Computed properties of VZrPtS6 (P3m1)

VZrPtS6 was built from HfZrPtS6 (P3m1; itself made from HfS2 by substitution) by replacing Hf by V.

How was it computed?
rVV10: plane-wave DFT (our DFT code), gave the structure
HSE06+D3(BJ): hybrid DFT (our DFT code), relaxed for itself

Computing times, on virtual CPUs of a shared AMD EPYC server
Method | k-points | One run
rVV10 (our DFT code) | 11×11×2 | 70 s on 1 CPU
r2SCAN+D3(BJ) (our DFT code) | 11×11×2 | 66 s on 1 CPU
HSEsol (VASP) | 6×6×1 | not given
HSE06+D3(BJ) (our DFT code) | 10×10×2 | 81 s on 8 CPUs
PBEsol+DMFT (w2dynamics) | 10×10×2 | not given
One run is the wall time to compute the 9-atom cell from scratch, at fixed geometry with those k-points, plus any analysis of its bands, orbitals and charges, which differs between methods. DMFT's k-points and times are for primitive cells, which can have fewer atoms, and one run covers its bands and all the iterations of its loop.

A machine-learned potential finds that this structure, once disturbed, distorts and gains at least 6 meV per atom. The formation energy's elemental references include the S8 molecule. HSE06+D3(BJ) (our DFT code): In tests on layered crystals, this functional made a layer's own lattice about 1% too small, and put the layers about 3% too close. HSE06+D3(BJ) tends to make a metal's bands too wide and its moments too large, so a GGA is often nearer to measurement. The density of states is a broadened average over interpolated bands, and can be 20% or more from the value at the Fermi level itself. Bulk VZrPtS6 was computed with parallel spins. At its relaxed geometry under rVV10, the lower of two antiparallel starts ends within 15 meV per magnetic atom, so the true order is left open. The geometry comes from the rVV10 functional, which tends to make lattice constants too large, by up to about 3%.

Where are the atoms?
data_VZrPtS6
_symmetry_space_group_name_H-M 'P3m1'
_symmetry_Int_Tables_number 156
_cell_length_a 3.567
_cell_length_b 3.567
_cell_length_c 16.479
_cell_angle_alpha 90
_cell_angle_beta 90
_cell_angle_gamma 120
loop_
_atom_site_label
_atom_site_fract_x
_atom_site_fract_y
_atom_site_fract_z
S1 0.6667 0.3333 0.2441
S2 0.3333 0.6667 0.0844
S3 0.6667 0.3333 0.5758
S4 0.3333 0.6667 0.4046
S5 0.6667 0.3333 0.9301
S6 0.3333 0.6667 0.7607
Zr1 0 0 0.6681
V1 0 0 0.3248
Pt1 0 0 0.0075

What does the calculation predict?
Formation energy (eV/atom): rVV10 gives −1.002, HSE06+D3(BJ) gives −1.124
Spin moment per atom (μB): rVV10 gives 0.12, HSE06+D3(BJ) gives 0.11
Volume per atom (Å³): rVV10 gives 20.17, HSE06+D3(BJ) gives 18.60
Density of states at E_F (states/eV per atom): rVV10 gives 0.32, HSE06+D3(BJ) gives 0.05

It has no band gap in rVV10, and the states at the Fermi level are mainly V d and S p. It has none in HSE06+D3(BJ) either. Dynamical mean-field theory (PBEsol+DMFT in w2dynamics; U = 4.9 eV and J = 0.64 eV on V d; a static U of 3 eV on S p) describes the paramagnet at 600 K. Such results depend on U and J, and some true Mott insulators stay metals. The paramagnet is a metal whose quasiparticles are damped, so its mass enhancement is rough. It has a mass enhancement of 2.0 and unscreened d moments of up to 1.1 μB.

What is known of its stability?
At 0 K, rVV10 finds it unstable, with imaginary vibration at the zone centre (down to 127i cm⁻¹).